Relaxed structures: SiGe7

In SiGe7, every Ge atom was replaced by C or Sn. Each began in the structure of SiGe7, and the atoms and the lattice relaxed within its symmetry.

SiGe7 (Cm), relaxed in AM05 (VASP):
{"group": "Cm", "cell": {"a": 14.872, "b": 3.993, "c": 6.916, "beta": 117.7}, "sites": [["Ge", "2a", 0.0315, 0.5, 0.864], ["Ge", "2a", 0.2159, 0, 0.55], ["Ge", "2a", 0.219, 0.5, 0.0517], ["Ge", "2a", 0.2804, 0.5, 0.4474], ["Ge", "2a", 0.2826, 0, 0.949], ["Ge", "2a", 0.4686, 0.5, 0.6312], ["Ge", "2a", 0.471, 0, 0.1416], ["Si", "2a", 0.0311, 0, 0.3651]]}

SiC7 (Cm), relaxed in r2SCAN (VASP):
{"group": "Cm", "cell": {"a": 10.001, "b": 2.651, "c": 4.662, "beta": 117.22}, "sites": [["C", "2a", 0.0274, 0.5, 0.8677], ["C", "2a", 0.2178, 0.5, 0.0512], ["C", "2a", 0.2336, 0, 0.5646], ["C", "2a", 0.2789, 0, 0.9412], ["C", "2a", 0.2901, 0.5, 0.4628], ["C", "2a", 0.4536, 0, 0.093], ["C", "2a", 0.4674, 0.5, 0.6587], ["Si", "2a", 0.0312, 0, 0.361]]}

SiC7 (Cm), relaxed in PBEsol (GPAW):
{"group": "Cm", "cell": {"a": 9.988, "b": 2.642, "c": 4.658, "beta": 117.19}, "sites": [["C", "2a", 0.0274, 0.5, 0.868], ["C", "2a", 0.2176, 0.5, 0.0511], ["C", "2a", 0.2349, 0, 0.5654], ["C", "2a", 0.2783, 0, 0.9406], ["C", "2a", 0.2905, 0.5, 0.4626], ["C", "2a", 0.4523, 0, 0.0897], ["C", "2a", 0.4674, 0.5, 0.6607], ["Si", "2a", 0.0316, 0, 0.362]]}

SiC7 (Cm), relaxed in AM05 (VASP):
{"group": "Cm", "cell": {"a": 9.975, "b": 2.639, "c": 4.651, "beta": 117.21}, "sites": [["C", "2a", 0.0276, 0.5, 0.868], ["C", "2a", 0.2176, 0.5, 0.0512], ["C", "2a", 0.2348, 0, 0.5652], ["C", "2a", 0.2783, 0, 0.9408], ["C", "2a", 0.2903, 0.5, 0.4622], ["C", "2a", 0.4524, 0, 0.09], ["C", "2a", 0.4674, 0.5, 0.6606], ["Si", "2a", 0.0316, 0, 0.362]]}

Sn7Si (Cm), relaxed in r2SCAN (VASP):
{"group": "Cm", "cell": {"a": 16.855, "b": 4.525, "c": 7.848, "beta": 117.62}, "sites": [["Si", "2a", 0.0311, 0, 0.3673], ["Sn", "2a", 0.0312, 0.5, 0.8622], ["Sn", "2a", 0.2092, 0, 0.5459], ["Sn", "2a", 0.2192, 0.5, 0.0497], ["Sn", "2a", 0.2779, 0.5, 0.4452], ["Sn", "2a", 0.286, 0, 0.9515], ["Sn", "2a", 0.4685, 0.5, 0.6207], ["Sn", "2a", 0.4769, 0, 0.1575]]}

Sn7Si (Cm), relaxed in AM05 (VASP):
{"group": "Cm", "cell": {"a": 16.824, "b": 4.527, "c": 7.849, "beta": 117.69}, "sites": [["Si", "2a", 0.0308, 0, 0.3671], ["Sn", "2a", 0.031, 0.5, 0.8618], ["Sn", "2a", 0.2094, 0, 0.5464], ["Sn", "2a", 0.2193, 0.5, 0.0496], ["Sn", "2a", 0.2775, 0.5, 0.4448], ["Sn", "2a", 0.2862, 0, 0.9518], ["Sn", "2a", 0.4683, 0.5, 0.6207], ["Sn", "2a", 0.4774, 0, 0.1578]]}
